Relaxed structures: ZnS

The crystal structure of ZnS was changed from R3m to P63mc, zinc blende or wurtzite. The composition was held, and the atoms and the lattice relaxed within each structure's symmetry.

ZnS (R3m), relaxed in r2SCAN+D4:
{"group": "R3m", "cell": {"a": 3.795, "c": 46.574}, "sites": [["S", "3a", 0, 0, 0.05], ["S", "3a", 0, 0, 0.3167], ["S", "3a", 0, 0, 0.5167], ["S", "3a", 0, 0, 0.7832], ["S", "3a", 0, 0, 0.9166], ["Zn", "3a", 0, 0, 0.0001], ["Zn", "3a", 0, 0, 0.2667], ["Zn", "3a", 0, 0, 0.4667], ["Zn", "3a", 0, 0, 0.7333], ["Zn", "3a", 0, 0, 0.8667]]}

ZnS (F-43m), relaxed in r2SCAN+D4:
{"group": "F-43m", "cell": {"a": 5.37}, "sites": [["S", "4c", 0.25, 0.25, 0.25], ["Zn", "4a", 0, 0, 0]]}
